Relaxed structures: AgInPt3O8

One point defect at a time was put into AgInPt3O8: O vacancy (site 2 of 4); O vacancy (site 4 of 4). The perfect cell has 26 atoms. Its lattice was held, and the atoms relaxed.

A neutral O vacancy (site 2 of 4) in AgInPt3O8 (R3m), 26-atom cell, relaxed in PBEsol (VASP):
{"group": "R3m", "cell": {"a": 6.181, "c": 29.975}, "sites": [["Ag", "3a", 0, 0, 0.43], ["Ag", "3a", 0, 0, 0.932], ["In", "3a", 0, 0, 0.0732], ["In", "3a", 0, 0, 0.5711], ["O", "3a", 0, 0, 0.1971], ["O", "3a", 0, 0, 0.3017], ["O", "3a", 0, 0, 0.6989], ["O", "9b", 0.0424, 0.5212, 0.7964], ["O", "9b", 0.0459, 0.5229, 0.2959], ["O", "9b", 0.1792, 0.3584, 0.0362], ["O", "9b", 0.1818, 0.3636, 0.5366], ["Pt", "9b", 0.0094, 0.5047, 0.4998], ["Pt", "9b", 0.1679, 0.3357, 0.3333]]}

A neutral O vacancy (site 4 of 4) in AgInPt3O8 (R3m), 26-atom cell, relaxed in PBEsol (VASP):
25
Lattice="-3.0907 5.3533 0 3.0907 5.3533 0 0 -3.5688 -9.9915" pbc="T T T"
Pt -1.302 4.321 -9.953
Pt -1.322 -1.083 -9.891
Pt 0.277 1.686 -9.891
O 0.252 -0.145 -8.981
O -1.128 2.687 -8.794
O 0.2 4.987 -8.794
Ag 2.616 2.058 -8.428
In -0.172 3.668 -7.017
O 1.541 2.679 -6.168
O -1.859 2.67 -6.139
O -0.151 5.628 -6.139
O -0.15 0.086 -5.985
Pt 1.391 0.973 -5.034
Pt 2.944 3.662 -5.034
Pt 1.412 6.323 -5.016
O -0.15 7.224 -4.08
O -0.138 1.608 -3.891
O -1.849 4.636 -3.931
O 1.629 4.669 -3.891
Ag -0.063 3.605 -2.85
In 0.085 -0.049 -2.125
O 0.216 1.833 -1.06
O 1.611 4.25 -1.06
O -1.31 4.325 -0.985
O 0.266 6.984 -0.869
